Relaxed structures: Sr2TiSnO6

In Sr2TiSnO6, every Ti atom was replaced by Zr or Hf. Each began in the structure of Sr2TiSnO6, and the atoms and the lattice relaxed within its symmetry.

Sr2TiSnO6 (C2/m), relaxed in r2SCAN:
{"group": "C2/m", "cell": {"a": 9.726, "b": 5.62, "c": 5.651, "beta": 125.44}, "sites": [["O", "4i", 0.2442, 0, 0.2975], ["O", "8j", 0.028, 0.2447, 0.7839], ["Sn", "2d", 0, 0.5, 0.5], ["Sr", "4i", 0.2498, 0.5, 0.2466], ["Ti", "2a", 0, 0, 0]]}

Sr2TiSnO6 (C2/m), relaxed in r2SCAN+D3(BJ)-ATM:
{"group": "C2/m", "cell": {"a": 9.705, "b": 5.607, "c": 5.64, "beta": 125.45}, "sites": [["O", "4i", 0.2442, 0, 0.2979], ["O", "8j", 0.0282, 0.2447, 0.7841], ["Sn", "2d", 0, 0.5, 0.5], ["Sr", "4i", 0.2498, 0.5, 0.2466], ["Ti", "2a", 0, 0, 0]]}

Sr2ZrSnO6 (C2/m), relaxed in r2SCAN+D3(BJ)-ATM:
{"group": "C2/m", "cell": {"a": 9.948, "b": 5.76, "c": 5.789, "beta": 125.46}, "sites": [["O", "4i", 0.2482, 0.5, 0.8226], ["O", "8j", 0.0403, 0.2513, 0.2924], ["Sn", "2d", 0, 0.5, 0.5], ["Sr", "4i", 0.2493, 0, 0.7413], ["Zr", "2a", 0, 0, 0]]}

Sr2HfSnO6 (C2/m), relaxed in r2SCAN+D3(BJ)-ATM:
{"group": "C2/m", "cell": {"a": 9.922, "b": 5.742, "c": 5.771, "beta": 125.49}, "sites": [["Hf", "2a", 0, 0, 0], ["O", "4i", 0.2491, 0.5, 0.8212], ["O", "8j", 0.0389, 0.2506, 0.29], ["Sn", "2d", 0, 0.5, 0.5], ["Sr", "4i", 0.2495, 0, 0.7422]]}

Sr2HfSnO6 (C2/m), held on the lattice of Sr2TiSnO6, relaxed in r2SCAN:
{"group": "C2/m", "cell": {"a": 9.726, "b": 5.62, "c": 5.651, "beta": 125.44}, "sites": [["Hf", "2a", 0, 0, 0], ["O", "4i", 0.249, 0.5, 0.6717], ["O", "8j", 0.0422, 0.251, 0.7908], ["Sn", "2d", 0, 0.5, 0.5], ["Sr", "4i", 0.2498, 0, 0.7573]]}

Sr2HfSnO6 (C2/m), held on the lattice of Sr2TiSnO6, relaxed in PBEsol:
{"group": "C2/m", "cell": {"a": 9.693, "b": 5.603, "c": 5.641, "beta": 125.45}, "sites": [["Hf", "2a", 0, 0, 0], ["O", "4i", 0.2495, 0.5, 0.6671], ["O", "8j", 0.0454, 0.2506, 0.7945], ["Sn", "2d", 0, 0.5, 0.5], ["Sr", "4i", 0.2498, 0, 0.7587]]}

Sr2HfSnO6 (C2/m), held on the lattice of Sr2TiSnO6, relaxed in r2SCAN+D3(BJ)-ATM:
{"group": "C2/m", "cell": {"a": 9.705, "b": 5.607, "c": 5.64, "beta": 125.45}, "sites": [["Hf", "2a", 0, 0, 0], ["O", "4i", 0.249, 0.5, 0.671], ["O", "8j", 0.0425, 0.251, 0.7911], ["Sn", "2d", 0, 0.5, 0.5], ["Sr", "4i", 0.2497, 0, 0.7572]]}
